Relaxed structures: Hf6NbC7

One point defect at a time was put into Hf6NbC7: C vacancy (site 3 of 4); Hf vacancy (site 1 of 3); Hf vacancy (site 2 of 3). The perfect cell has 42 atoms. Its lattice was held, and the atoms relaxed.

Hf6NbC7 (R-3m), relaxed in r2SCAN:
{"group": "R-3m", "cell": {"a": 3.264, "c": 55.982}, "sites": [["C", "3b", 0, 0, 0.5], ["C", "6c", 0, 0, 0.0706], ["C", "6c", 0, 0, 0.2147], ["C", "6c", 0, 0, 0.356], ["Hf", "6c", 0, 0, 0.1427], ["Hf", "6c", 0, 0, 0.2864], ["Hf", "6c", 0, 0, 0.4282], ["Nb", "3a", 0, 0, 0]]}

Hf6NbC7 (R-3m), relaxed in PBEsol:
{"group": "R-3m", "cell": {"a": 3.241, "c": 55.564}, "sites": [["C", "3b", 0, 0, 0.5], ["C", "6c", 0, 0, 0.0706], ["C", "6c", 0, 0, 0.2147], ["C", "6c", 0, 0, 0.356], ["Hf", "6c", 0, 0, 0.1427], ["Hf", "6c", 0, 0, 0.2864], ["Hf", "6c", 0, 0, 0.4281], ["Nb", "3a", 0, 0, 0]]}

A neutral C vacancy (site 3 of 4) in Hf6NbC7 (R-3m), 42-atom cell, relaxed in r2SCAN:
41
Lattice="-4.8956 -2.8265 0 -4.8956 2.8265 0 1.6319 -0.9422 -18.6606" pbc="T T T"
C -3.264 -1.885 -17.393
C -4.895 0.942 -17.393
C -1.632 0.942 -17.395
Hf -6.527 0.001 -16.028
Hf -3.264 -0.001 -16.028
Hf 0 0 -16.029
C -4.895 -0.942 -14.713
C -1.632 -0.943 -14.713
C -3.264 1.884 -14.711
Hf -3.263 -1.886 -13.354
Hf -4.894 0.943 -13.354
Hf -1.633 0.943 -13.354
C -6.526 0 -12.015
C -3.263 -0.002 -12.015
C -0.002 0.001 -12.015
Hf -4.895 -0.942 -10.711
Hf -1.631 -0.942 -10.711
Hf -3.263 1.884 -10.671
C -3.264 -1.877 -9.302
C -4.902 0.938 -9.302
C -1.625 0.938 -9.302
Hf -3.263 -0.083 -8.04
Hf -6.455 0.041 -8.04
Hf -0.071 0.041 -8.04
C -4.896 -0.942 -6.641
C -1.632 -0.942 -6.641
Hf -3.264 -1.802 -5.246
Hf -4.968 0.901 -5.246
Hf -1.561 0.901 -5.247
C -6.521 0.004 -3.98
C -3.264 -0.007 -3.98
C -0.006 0.004 -3.98
Hf -4.896 -0.942 -2.589
Hf -1.632 -0.942 -2.589
Hf -3.264 1.885 -2.629
C -3.264 -1.885 -1.27
C -4.895 0.943 -1.27
C -1.632 0.942 -1.27
Nb -6.533 -0.002 -0.01
Nb -3.264 0.006 -0.01
Nb -4.892 2.824 -0.01

A neutral C vacancy (site 3 of 4) in Hf6NbC7 (R-3m), 42-atom cell, relaxed in PBEsol:
41
Lattice="-4.8612 -2.8066 0 -4.8612 2.8066 0 1.6204 -0.9355 -18.5212" pbc="T T T"
C -3.241 -1.871 -17.266
C -4.861 0.936 -17.266
C -1.62 0.936 -17.267
Hf -6.481 0.001 -15.914
Hf -3.241 -0.001 -15.914
Hf 0.001 0 -15.914
C -4.861 -0.935 -14.603
C -1.62 -0.936 -14.603
C -3.241 1.871 -14.602
Hf -3.24 -1.873 -13.256
Hf -4.86 0.936 -13.256
Hf -1.621 0.936 -13.256
C -6.48 0 -11.926
C -3.24 -0.002 -11.926
C -0.002 0.001 -11.926
Hf -4.861 -0.936 -10.626
Hf -1.62 -0.936 -10.626
Hf -3.24 1.871 -10.59
C -3.241 -1.862 -9.235
C -4.869 0.931 -9.235
C -1.613 0.931 -9.235
Hf -3.24 -0.076 -7.975
Hf -6.416 0.038 -7.975
Hf -0.065 0.038 -7.975
C -4.862 -0.936 -6.592
C -1.621 -0.935 -6.592
Hf -3.241 -1.796 -5.21
Hf -4.927 0.898 -5.21
Hf -1.556 0.898 -5.21
C -6.475 0.004 -3.947
C -3.241 -0.008 -3.947
C -0.007 0.004 -3.948
Hf -4.862 -0.935 -2.571
Hf -1.621 -0.935 -2.571
Hf -3.241 1.871 -2.606
C -3.241 -1.872 -1.257
C -4.86 0.937 -1.257
C -1.621 0.936 -1.257
Nb -6.485 -0.002 -0.01
Nb -3.241 0.004 -0.01
Nb -4.858 2.805 -0.01

A neutral Hf vacancy (site 1 of 3) in Hf6NbC7 (R-3m), 42-atom cell, relaxed in r2SCAN:
41
Lattice="-4.8956 -2.8265 0 -4.8956 2.8265 0 1.6319 -0.9422 -18.6606" pbc="T T T"
C -3.264 -1.884 -17.375
C -4.896 0.942 -17.375
C -1.632 0.942 -17.379
Hf -6.527 0.008 -16.052
Hf -3.27 -0.004 -16.052
Hf 0.007 -0.004 -16.052
C -4.897 -0.943 -14.709
C -1.632 -0.941 -14.709
C -3.263 1.884 -14.708
Hf -3.264 -1.885 -13.355
Hf -4.895 0.943 -13.355
Hf -1.633 0.943 -13.359
C -6.526 0.001 -12.021
C -3.264 -0.001 -12.021
C -0.001 0.001 -12.021
Hf -4.896 -0.942 -10.672
Hf -1.632 -0.942 -10.672
Hf -3.264 1.884 -10.661
C -3.264 -1.885 -9.33
C -4.895 0.942 -9.33
C -1.632 0.942 -9.331
Hf -6.514 0.008 -7.978
Hf -3.264 -0.016 -7.978
Hf -0.014 0.008 -7.978
C -4.896 -0.942 -6.657
C -1.632 -0.942 -6.657
C -3.263 1.884 -6.612
Hf -3.264 -1.913 -5.275
Hf -4.871 0.957 -5.275
Hf -1.656 0.956 -5.275
C -3.264 -0.115 -3.991
C -6.428 0.057 -3.991
C -0.1 0.057 -3.991
Hf -4.896 -0.942 -2.67
Hf -1.632 -0.942 -2.67
C -3.264 -1.814 -1.17
C -4.957 0.907 -1.17
C -1.571 0.907 -1.17
Nb -6.56 -0.019 -0.068
Nb -3.264 0.037 -0.068
Nb -4.863 2.808 -0.068

A neutral Hf vacancy (site 1 of 3) in Hf6NbC7 (R-3m), 42-atom cell, relaxed in PBEsol:
41
Lattice="-4.8612 -2.8066 0 -4.8612 2.8066 0 1.6204 -0.9355 -18.5212" pbc="T T T"
C -3.241 -1.871 -17.258
C -4.861 0.935 -17.258
C -1.62 0.936 -17.258
Hf -6.481 0.007 -15.935
Hf -3.247 -0.004 -15.935
Hf 0.006 -0.003 -15.935
C -4.863 -0.937 -14.601
C -1.62 -0.934 -14.601
C -3.239 1.87 -14.601
Hf -3.241 -1.872 -13.258
Hf -4.861 0.936 -13.258
Hf -1.621 0.936 -13.26
C -6.481 0 -11.93
C -3.241 -0.001 -11.93
C -0.001 0.001 -11.931
Hf -4.861 -0.936 -10.592
Hf -1.62 -0.935 -10.592
Hf -3.241 1.871 -10.584
C -3.241 -1.871 -9.257
C -4.861 0.936 -9.257
C -1.621 0.936 -9.258
Hf -6.471 0.007 -7.919
Hf -3.241 -0.013 -7.919
Hf -0.011 0.006 -7.919
C -4.861 -0.936 -6.599
C -1.62 -0.936 -6.599
C -3.241 1.871 -6.561
Hf -3.241 -1.896 -5.234
Hf -4.839 0.948 -5.234
Hf -1.642 0.948 -5.234
C -3.241 -0.097 -3.954
C -6.397 0.048 -3.954
C -0.084 0.049 -3.954
Hf -4.861 -0.936 -2.632
Hf -1.62 -0.936 -2.632
C -3.241 -1.816 -1.181
C -4.909 0.908 -1.181
C -1.572 0.908 -1.181
Nb -6.514 -0.019 -0.059
Nb -3.241 0.038 -0.059
Nb -4.829 2.788 -0.059

A neutral Hf vacancy (site 2 of 3) in Hf6NbC7 (R-3m), 42-atom cell, relaxed in r2SCAN:
41
Lattice="-4.8956 -2.8265 0 -4.8956 2.8265 0 1.6319 -0.9422 -18.6606" pbc="T T T"
C -3.266 -1.885 -17.395
C -4.896 0.944 -17.395
C -1.63 0.941 -17.393
Hf -6.527 -0.001 -16.032
Hf -3.263 0 -16.032
Hf 0 0 -16.04
C -4.895 -0.942 -14.712
C -1.632 -0.943 -14.712
C -3.265 1.885 -14.712
Hf -3.264 -1.885 -13.35
Hf -4.895 0.942 -13.35
Hf -1.631 0.942 -13.339
C -6.528 0 -12.019
C -3.263 0 -12.019
C 0 0 -12.019
Hf -1.632 -0.957 -10.658
Hf -4.883 -0.934 -10.658
Hf -3.277 1.892 -10.658
C -3.263 -1.885 -9.346
C -4.895 0.942 -9.346
C -1.632 0.942 -9.298
Hf -6.528 -0.027 -7.949
Hf -3.24 0.014 -7.949
Hf -0.024 0.014 -7.949
C -1.631 -1.053 -6.687
C -4.799 -0.887 -6.687
C -3.36 1.94 -6.687
Hf -3.264 -1.884 -5.309
Hf -4.896 0.942 -5.309
C 0.087 -0.05 -3.875
C -3.351 -0.05 -3.875
C -6.528 0.1 -3.875
Hf -4.935 -0.964 -2.703
Hf -1.632 -0.897 -2.703
Hf -3.225 1.862 -2.703
C -1.632 0.942 -1.27
C -3.264 -1.884 -1.232
C -4.896 0.942 -1.232
Nb -6.528 0.016 -0.031
Nb -3.278 -0.008 -0.031
Nb -4.883 2.819 -0.031

A neutral Hf vacancy (site 2 of 3) in Hf6NbC7 (R-3m), 42-atom cell, relaxed in PBEsol:
41
Lattice="-4.8612 -2.8066 0 -4.8612 2.8066 0 1.6204 -0.9355 -18.5212" pbc="T T T"
C -3.243 -1.872 -17.27
C -4.861 0.938 -17.27
C -1.619 0.935 -17.269
Hf -6.482 0 -15.919
Hf -3.241 0 -15.919
Hf 0 0 -15.925
C -4.861 -0.935 -14.601
C -1.62 -0.936 -14.601
C -3.242 1.872 -14.601
Hf -3.241 -1.871 -13.256
Hf -4.861 0.936 -13.256
Hf -1.62 0.935 -13.247
C -6.482 0 -11.925
C -3.241 0 -11.925
C 0 0 -11.925
Hf -4.85 -0.929 -10.583
Hf -1.62 -0.948 -10.583
Hf -3.252 1.877 -10.583
C -3.24 -1.871 -9.267
C -4.861 0.935 -9.267
C -1.62 0.936 -9.225
Hf -6.481 -0.023 -7.894
Hf -3.22 0.012 -7.894
Hf -0.021 0.012 -7.894
C -1.62 -1.032 -6.628
C -4.778 -0.888 -6.628
C -3.324 1.919 -6.628
Hf -3.241 -1.871 -5.261
Hf -4.861 0.935 -5.261
C -3.317 -0.043 -3.861
C 0.076 -0.044 -3.861
C -6.482 0.087 -3.861
Hf -4.894 -0.954 -2.661
Hf -1.621 -0.898 -2.661
Hf -3.208 1.852 -2.661
C -1.62 0.935 -1.272
C -3.241 -1.871 -1.239
C -4.861 0.936 -1.239
Nb -6.482 0.015 -0.024
Nb -3.254 -0.008 -0.024
Nb -4.849 2.8 -0.023
